Crystal record: MgY2NiCu (Cmmm)

MgY2NiCu was derived from MgY2NiAg (Cmmm; itself made from MgGd2Ni2 by substitution) by replacing Ag by Cu.

PBEsol: plane-wave DFT (Quantum ESPRESSO), gave the structure
PET-OMat-S: machine-learned potential, relaxed for itself
PBE: plane-wave DFT (VASP), relaxed for itself

Computing times, on virtual CPUs of a shared server
Method | k-points | One run
PBEsol (Quantum ESPRESSO) | 4×4×9 | 4.6 min on 8 CPUs
PBE (VASP) | 4×4×9 | not given
r2SCAN (VASP) | 4×4×9 | not given
PET-OMat-S | n/a | under 1 s on 1 CPU
One run is the wall time to compute the 10-atom cell from scratch, at fixed geometry with those k-points, plus any analysis of its bands, orbitals and charges, which differs between methods.

The density of states is a broadened average over interpolated bands, and can be 20% or more from the value at the Fermi level itself. The properties listed below are for a state with no moment on Ni. The k-mesh alone can make changes of about 3% in the density of states, so its trend here is hardly resolved.

The crystal is orthorhombic, Cmmm (No. 65), with a = 10.474 Å, b = 10.675 Å, c = 3.593 Å. Its sites are Mg 4e (1/4, 1/4, 0); Ni 4g (0.1210, 0, 0); Y 4h (0.3195, 0, 1/2), 4j (0, 0.1638, 1/2); Cu 4i (0, 0.3791, 0).

Property | Method and value
Formation energy (eV/atom) | PBEsol gives −0.307, PET-OMat-S gives −0.336, PBE gives −0.333
Volume per atom (Å³) | PBEsol gives 20.09, PET-OMat-S gives 20.98, PBE gives 21.09
Bulk modulus (GPa) | PET-OMat-S gives 63
Density of states within 0.4 eV of E_F (states/eV per atom) | PBEsol gives 0.78, PBE gives 0.81

It has no band gap in PBEsol.

At 0 K, PET-OMat-S finds no imaginary vibration in a supercell of 20 atoms.